Relaxed structures: ZnLuAlSeTe3

In ZnLuAlSeTe3, a fraction x of the Al atoms was replaced by Ga. Every composition used one cell of 14 atoms with 2 of these sites, and the atoms and the lattice relaxed.

ZnLuAlSeTe3 (P1), relaxed in HSE06 (VASP):
14
Lattice="-3.0959 -3.0036 6.4388 -2.9679 -2.97 -6.4645 5.903 -5.9235 -0.0232" pbc="T T T"
Se 1.386 -7.528 -5.075
Te -1.261 -4.403 -4.886
Lu 2.884 -6.065 -3.376
Te 1.325 -10.271 -1.608
Te -1.421 -7.635 -1.588
Te 1.405 -4.323 -1.583
Te -1.341 -1.687 -1.564
Al -2.994 -9.038 -0.025
Zn -6.031 -5.976 -0.029
Zn -0.048 -5.951 -0.027
Al -2.914 -3.09 -0.001
Se -1.629 -4.583 1.389
Te 1.626 -7.382 1.554
Lu -0.131 -3.12 3.087

ZnLuAlSeTe3 (P1), relaxed in r2SCAN (VASP):
14
Lattice="-3.0757 -2.9881 6.4011 -2.9741 -2.9684 -6.4453 5.8926 -5.9099 -0.0175" pbc="T T T"
Se 1.372 -7.525 -5.049
Te -1.279 -4.389 -4.867
Lu 2.871 -6.063 -3.364
Te 1.325 -10.253 -1.616
Te -1.406 -7.603 -1.599
Te 1.404 -4.32 -1.586
Te -1.327 -1.67 -1.569
Al -2.981 -9.015 -0.039
Zn -6.022 -5.952 -0.044
Zn -0.051 -5.929 -0.031
Al -2.903 -3.082 -0.008
Se -1.625 -4.58 1.383
Te 1.617 -7.354 1.547
Lu -0.126 -3.118 3.068

ZnLuAlSeTe3 (P1), relaxed in GAM (VASP):
14
Lattice="-3.1931 -3.1121 6.5605 -3.0119 -3.0238 -6.5381 6.0594 -6.1035 -0.0217" pbc="T T T"
Al 0.129 -6.183 -6.526
Se 1.475 -7.669 -5.124
Te -1.268 -4.533 -4.928
Lu 3 -6.207 -3.403
Te 1.393 -10.578 -1.599
Te -1.491 -7.863 -1.581
Te 1.465 -4.459 -1.599
Te -1.418 -1.744 -1.581
Zn -0.032 -6.142 -0.021
Al -2.991 -3.176 0.034
Se -1.645 -4.661 1.436
Te 1.671 -7.629 1.61
Lu -0.121 -3.199 3.157
Zn -3.152 -3.135 6.539

Zn2Lu2AlGaSe2Te6 (P1), relaxed in PBEsol (VASP):
14
Lattice="-3.0443 -2.9299 6.2406 -2.9664 -2.9458 -6.3108 5.8579 -5.8333 -0.0229" pbc="T T T"
Se 1.325 -7.501 -4.918
Te -1.259 -4.307 -4.733
Lu 2.835 -5.993 -3.31
Te 1.274 -10.077 -1.66
Te -1.347 -7.51 -1.614
Te 1.36 -4.231 -1.591
Te -1.267 -1.668 -1.588
Al -2.956 -8.892 -0.067
Zn -5.976 -5.869 -0.078
Zn -0.039 -5.843 -0.013
Ga -2.89 -3.034 -0.038
Se -1.661 -4.597 1.386
Te 1.659 -7.208 1.549
Lu -0.132 -3.087 2.976

Zn2Lu2AlGaSe2Te6 (P1), relaxed in r2SCAN (VASP):
14
Lattice="-3.0839 -2.9863 6.3973 -2.9731 -2.9663 -6.4368 5.8984 -5.9049 -0.0217" pbc="T T T"
Se 1.381 -7.518 -5.053
Te -1.281 -4.38 -4.872
Lu 2.877 -6.06 -3.366
Te 1.307 -10.242 -1.629
Te -1.405 -7.581 -1.589
Te 1.411 -4.325 -1.581
Te -1.321 -1.688 -1.578
Al -2.983 -9.003 -0.041
Zn -0.044 -5.914 -0.003
Ga -2.922 -3.078 -0.013
Se -1.629 -4.599 1.406
Te 1.633 -7.339 1.567
Lu -0.124 -3.111 3.058
Zn -3.067 -2.99 6.378

Zn2Lu2AlGaSe2Te6 (P1), relaxed in GAM (VASP):
14
Lattice="-3.206 -3.1207 6.5636 -3.0171 -3.0241 -6.5334 6.0772 -6.1124 -0.0215" pbc="T T T"
Al 0.135 -6.188 -6.521
Se 1.494 -7.671 -5.127
Te -1.275 -4.538 -4.934
Lu 3.009 -6.205 -3.401
Te 1.37 -10.606 -1.625
Te -1.491 -7.867 -1.56
Te 1.472 -4.478 -1.584
Te -1.396 -1.747 -1.61
Zn -0.039 -6.14 0.017
Ga -3.018 -3.166 0.021
Se -1.645 -4.699 1.47
Te 1.675 -7.612 1.643
Lu -0.108 -3.216 3.156
Zn -3.165 -3.149 6.524

ZnLuGaSeTe3 (P1), relaxed in HSE06 (VASP):
14
Lattice="-3.107 -3.0148 6.4246 -2.963 -2.9646 -6.4343 5.9125 -5.9327 -0.0233" pbc="T T T"
Se 1.396 -7.547 -5.037
Te -1.246 -4.385 -4.847
Lu 2.904 -6.069 -3.365
Te 1.313 -10.293 -1.602
Te -1.403 -7.648 -1.579
Te 1.392 -4.337 -1.585
Te -1.324 -1.692 -1.563
Ga -3.008 -9.036 -0.022
Zn -6.04 -5.979 -0.001
Zn -0.049 -5.956 -0.008
Ga -2.93 -3.08 -0.006
Se -1.632 -4.605 1.404
Te 1.638 -7.376 1.571
Lu -0.125 -3.128 3.076

ZnLuGaSeTe3 (P1), relaxed in PBEsol (VASP):
14
Lattice="-3.0537 -2.9271 6.2274 -2.9623 -2.9447 -6.2919 5.8651 -5.8314 -0.03" pbc="T T T"
Se 1.324 -7.519 -4.894
Te -1.232 -4.297 -4.704
Lu 2.843 -5.998 -3.31
Te 1.275 -10.077 -1.652
Te -1.34 -7.514 -1.622
Te 1.351 -4.225 -1.605
Te -1.264 -1.662 -1.575
Ga -2.968 -8.881 -0.08
Zn -5.979 -5.861 -0.046
Zn -0.039 -5.841 -0.028
Ga -2.893 -3.029 -0.033
Se -1.654 -4.595 1.38
Te 1.655 -7.204 1.54
Lu -0.135 -3.073 2.965

ZnLuGaSeTe3 (P1), relaxed in r2SCAN (VASP):
14
Lattice="-3.0876 -2.9894 6.3873 -2.9691 -2.9645 -6.4205 5.9012 -5.9091 -0.0232" pbc="T T T"
Se 1.379 -7.542 -5.018
Te -1.26 -4.372 -4.837
Lu 2.886 -6.06 -3.365
Te 1.313 -10.257 -1.621
Te -1.391 -7.601 -1.595
Te 1.391 -4.326 -1.593
Te -1.313 -1.669 -1.567
Ga -2.996 -9.003 -0.047
Zn -6.029 -5.944 -0.017
Zn -0.051 -5.922 -0.012
Ga -2.918 -3.071 -0.019
Se -1.63 -4.6 1.397
Te 1.631 -7.339 1.556
Lu -0.124 -3.118 3.05

ZnLuGaSeTe3 (P1), relaxed in GAM (VASP):
14
Lattice="-3.2158 -3.1308 6.5643 -3.0218 -3.0271 -6.5283 6.0909 -6.125 -0.0208" pbc="T T T"
Ga 0.119 -6.183 -6.534
Se 1.504 -7.717 -5.093
Te -1.277 -4.517 -4.899
Lu 3.03 -6.228 -3.401
Te 1.374 -10.64 -1.607
Te -1.468 -7.882 -1.585
Te 1.448 -4.499 -1.615
Te -1.395 -1.74 -1.593
Zn -6.203 -6.174 0.032
Zn -0.039 -6.157 0.003
Ga -3.023 -3.172 0.023
Se -1.639 -4.706 1.463
Te 1.671 -7.631 1.637
Lu -0.113 -3.218 3.156
